Relaxed structures: CdF2

Biaxial strain was applied to CdF2 in the (001) plane. Positive strain is tensile. The atoms and the rest of the lattice relaxed, so that the only stress is the imposed one.

CdF2 (Fm-3m), relaxed in AM05 (SIESTA):
{"group": "Fm-3m", "cell": {"a": 5.426}, "sites": [["Cd", "4a", 0, 0, 0], ["F", "8c", 0.25, 0.25, 0.25]]}

CdF2 (Fm-3m), -1.6% biaxial strain in the (001) plane, relaxed in PBEsol (Quantum ESPRESSO):
{"group": "I4/mmm", "cell": {"a": 3.752, "c": 5.464}, "sites": [["Cd", "2a", 0, 0, 0], ["F", "4d", 0, 0.5, 0.25]]}

CdF2 (Fm-3m), -1.6% biaxial strain in the (001) plane, relaxed in LDA (VASP):
{"group": "I4/mmm", "cell": {"a": 3.699, "c": 5.394}, "sites": [["Cd", "2a", 0, 0, 0], ["F", "4d", 0, 0.5, 0.25]]}

CdF2 (Fm-3m), -0.8% biaxial strain in the (001) plane, relaxed in PBEsol (Quantum ESPRESSO):
{"group": "I4/mmm", "cell": {"a": 3.783, "c": 5.428}, "sites": [["Cd", "2a", 0, 0, 0], ["F", "4d", 0, 0.5, 0.25]]}

CdF2 (Fm-3m), -0.8% biaxial strain in the (001) plane, relaxed in LDA (VASP):
{"group": "I4/mmm", "cell": {"a": 3.729, "c": 5.355}, "sites": [["Cd", "2a", 0, 0, 0], ["F", "4d", 0, 0.5, 0.25]]}

CdF2 (Fm-3m), -0.8% biaxial strain in the (001) plane, relaxed in AM05 (SIESTA):
{"group": "I4/mmm", "cell": {"a": 3.806, "c": 5.452}, "sites": [["Cd", "2a", 0, 0, 0], ["F", "4d", 0, 0.5, 0.25]]}

CdF2 (Fm-3m), +0.8% biaxial strain in the (001) plane, relaxed in PBEsol (Quantum ESPRESSO):
{"group": "I4/mmm", "cell": {"a": 3.844, "c": 5.36}, "sites": [["Cd", "2a", 0, 0, 0], ["F", "4d", 0, 0.5, 0.25]]}

CdF2 (Fm-3m), +0.8% biaxial strain in the (001) plane, relaxed in LDA (VASP):
{"group": "I4/mmm", "cell": {"a": 3.789, "c": 5.28}, "sites": [["Cd", "2a", 0, 0, 0], ["F", "4d", 0, 0.5, 0.25]]}

CdF2 (Fm-3m), +0.8% biaxial strain in the (001) plane, relaxed in AM05 (SIESTA):
{"group": "I4/mmm", "cell": {"a": 3.867, "c": 5.393}, "sites": [["Cd", "2a", 0, 0, 0], ["F", "4d", 0, 0.5, 0.25]]}

CdF2 (Fm-3m), +1.6% biaxial strain in the (001) plane, relaxed in PBEsol (Quantum ESPRESSO):
{"group": "I4/mmm", "cell": {"a": 3.874, "c": 5.328}, "sites": [["Cd", "2a", 0, 0, 0], ["F", "4d", 0, 0.5, 0.25]]}

CdF2 (Fm-3m), +1.6% biaxial strain in the (001) plane, relaxed in LDA (VASP):
{"group": "I4/mmm", "cell": {"a": 3.819, "c": 5.245}, "sites": [["Cd", "2a", 0, 0, 0], ["F", "4d", 0, 0.5, 0.25]]}

CdF2 (Fm-3m), +1.6% biaxial strain in the (001) plane, relaxed in AM05 (SIESTA):
{"group": "I4/mmm", "cell": {"a": 3.898, "c": 5.356}, "sites": [["Cd", "2a", 0, 0, 0], ["F", "4d", 0, 0.5, 0.25]]}

CdF2 (Fm-3m), +1.6% biaxial strain in the (001) plane, other dimensions held, relaxed in PBEsol (Quantum ESPRESSO):
{"group": "I4/mmm", "cell": {"a": 3.874, "c": 5.393}, "sites": [["Cd", "2a", 0, 0, 0], ["F", "4d", 0, 0.5, 0.25]]}

CdF2 (Fm-3m), +1.6% biaxial strain in the (001) plane, other dimensions held, relaxed in LDA (VASP):
{"group": "I4/mmm", "cell": {"a": 3.819, "c": 5.316}, "sites": [["Cd", "2a", 0, 0, 0], ["F", "4d", 0, 0.5, 0.25]]}

CdF2 (Fm-3m), +1.6% biaxial strain in the (001) plane, other dimensions held, relaxed in AM05 (SIESTA):
{"group": "I4/mmm", "cell": {"a": 3.898, "c": 5.425}, "sites": [["Cd", "2a", 0, 0, 0], ["F", "4d", 0, 0.5, 0.25]]}
